Relaxed structures: Sr2ScSbO6

In Sr2ScSbO6, every Sc atom was replaced by Y, In or La. Each began in the structure of Sr2ScSbO6, and the atoms and the lattice relaxed within its symmetry.

Sr2ScSbO6 (C2/m), relaxed in PBEsol (VASP):
{"group": "C2/m", "cell": {"a": 9.823, "b": 5.678, "c": 5.717, "beta": 125.43}, "sites": [["O", "4i", 0.244, 0.5, 0.81], ["O", "8j", 0.0355, 0.2545, 0.2921], ["Sb", "2d", 0, 0.5, 0.5], ["Sc", "2a", 0, 0, 0], ["Sr", "4i", 0.2494, 0, 0.7435]]}

Sr2ScSbO6 (C2/m), relaxed in optB88-vdW (SIESTA):
{"group": "C2/m", "cell": {"a": 9.938, "b": 5.735, "c": 5.791, "beta": 125.5}, "sites": [["O", "4i", 0.2463, 0.5, 0.8164], ["O", "8j", 0.0381, 0.2523, 0.2923], ["Sb", "2d", 0, 0.5, 0.5], ["Sc", "2a", 0, 0, 0], ["Sr", "4i", 0.2498, 0, 0.7434]]}

Sr2YSbO6 (C2/m), relaxed in PBEsol (VASP):
{"group": "C2/m", "cell": {"a": 10.019, "b": 5.821, "c": 5.858, "beta": 125.03}, "sites": [["O", "4i", 0.2354, 0.5, 0.8204], ["O", "8j", 0.0474, 0.2601, 0.3125], ["Sb", "2d", 0, 0.5, 0.5], ["Sr", "4i", 0.2476, 0, 0.7355], ["Y", "2a", 0, 0, 0]]}

Sr2YSbO6 (C2/m), relaxed in r2SCAN (our DFT code):
{"group": "C2/m", "cell": {"a": 10.047, "b": 5.835, "c": 5.872, "beta": 125.06}, "sites": [["O", "4i", 0.2342, 0.5, 0.8165], ["O", "8j", 0.0455, 0.2615, 0.312], ["Sb", "2d", 0, 0.5, 0.5], ["Sr", "4i", 0.2476, 0, 0.7368], ["Y", "2a", 0, 0, 0]]}

Sr2YSbO6 (C2/m), relaxed in optB88-vdW (SIESTA):
{"group": "C2/m", "cell": {"a": 10.144, "b": 5.883, "c": 5.938, "beta": 124.98}, "sites": [["O", "4i", 0.2374, 0.5, 0.8257], ["O", "8j", 0.0499, 0.2579, 0.3129], ["Sb", "2d", 0, 0.5, 0.5], ["Sr", "4i", 0.2476, 0, 0.7348], ["Y", "2a", 0, 0, 0]]}

Sr2InSbO6 (C2/m), relaxed in PBEsol (VASP):
{"group": "C2/m", "cell": {"a": 9.902, "b": 5.727, "c": 5.794, "beta": 125.31}, "sites": [["In", "2a", 0, 0, 0], ["O", "4i", 0.2395, 0.5, 0.8218], ["O", "8j", 0.0464, 0.2572, 0.3078], ["Sb", "2d", 0, 0.5, 0.5], ["Sr", "4i", 0.2489, 0, 0.739]]}

Sr2InSbO6 (C2/m), relaxed in optB88-vdW (SIESTA):
{"group": "C2/m", "cell": {"a": 10.053, "b": 5.797, "c": 5.897, "beta": 125.2}, "sites": [["In", "2a", 0, 0, 0], ["O", "4i", 0.2403, 0.5, 0.8297], ["O", "8j", 0.0519, 0.2554, 0.3123], ["Sb", "2d", 0, 0.5, 0.5], ["Sr", "4i", 0.2486, 0, 0.7374]]}

Sr2LaSbO6 (C2/m), unstable to distortion according to a learned potential, relaxed in PBEsol (VASP):
{"group": "C2/m", "cell": {"a": 10.178, "b": 5.954, "c": 5.999, "beta": 124.15}, "sites": [["La", "2a", 0, 0, 0], ["O", "4i", 0.2255, 0.5, 0.8277], ["O", "8j", 0.059, 0.2644, 0.3328], ["Sb", "2d", 0, 0.5, 0.5], ["Sr", "4i", 0.2451, 0, 0.7255]]}

Sr2LaSbO6 (C2/m), unstable to distortion according to a learned potential, relaxed in r2SCAN (our DFT code):
{"group": "C2/m", "cell": {"a": 10.214, "b": 5.97, "c": 6.021, "beta": 124.15}, "sites": [["La", "2a", 0, 0, 0], ["O", "4i", 0.2237, 0.5, 0.825], ["O", "8j", 0.0583, 0.2661, 0.334], ["Sb", "2d", 0, 0.5, 0.5], ["Sr", "4i", 0.2448, 0, 0.7261]]}

Sr2LaSbO6 (C2/m), unstable to distortion according to a learned potential, relaxed in optB88-vdW (SIESTA):
{"group": "C2/m", "cell": {"a": 10.29, "b": 6.011, "c": 6.087, "beta": 123.87}, "sites": [["La", "2a", 0, 0, 0], ["O", "4i", 0.2269, 0.5, 0.8335], ["O", "8j", 0.0626, 0.262, 0.3348], ["Sb", "2d", 0, 0.5, 0.5], ["Sr", "4i", 0.2443, 0, 0.7237]]}

Sr2YSbO6 (C2/m), held on the lattice of Sr2ScSbO6, relaxed in HSE06 (our DFT code):
{"group": "C2/m", "cell": {"a": 9.819, "b": 5.678, "c": 5.706, "beta": 125.39}, "sites": [["O", "4i", 0.2353, 0.5, 0.8232], ["O", "8j", 0.0482, 0.261, 0.3137], ["Sb", "2d", 0, 0.5, 0.5], ["Sr", "4i", 0.2491, 0, 0.7385], ["Y", "2a", 0, 0, 0]]}

Sr2YSbO6 (C2/m), held on the lattice of Sr2ScSbO6, relaxed in PBEsol (VASP):
{"group": "C2/m", "cell": {"a": 9.823, "b": 5.678, "c": 5.717, "beta": 125.43}, "sites": [["O", "4i", 0.2368, 0.5, 0.8266], ["O", "8j", 0.0496, 0.2595, 0.3139], ["Sb", "2d", 0, 0.5, 0.5], ["Sr", "4i", 0.2491, 0, 0.7381], ["Y", "2a", 0, 0, 0]]}

Sr2YSbO6 (C2/m), held on the lattice of Sr2ScSbO6, relaxed in r2SCAN (our DFT code):
{"group": "C2/m", "cell": {"a": 9.837, "b": 5.686, "c": 5.719, "beta": 125.42}, "sites": [["O", "4i", 0.2356, 0.5, 0.8229], ["O", "8j", 0.0479, 0.2608, 0.3134], ["Sb", "2d", 0, 0.5, 0.5], ["Sr", "4i", 0.2491, 0, 0.7391], ["Y", "2a", 0, 0, 0]]}

Sr2YSbO6 (C2/m), held on the lattice of Sr2ScSbO6, relaxed in optB88-vdW (SIESTA):
{"group": "C2/m", "cell": {"a": 9.938, "b": 5.735, "c": 5.791, "beta": 125.5}, "sites": [["O", "4i", 0.2386, 0.5, 0.8296], ["O", "8j", 0.0507, 0.258, 0.3133], ["Sb", "2d", 0, 0.5, 0.5], ["Sr", "4i", 0.2494, 0, 0.7385], ["Y", "2a", 0, 0, 0]]}
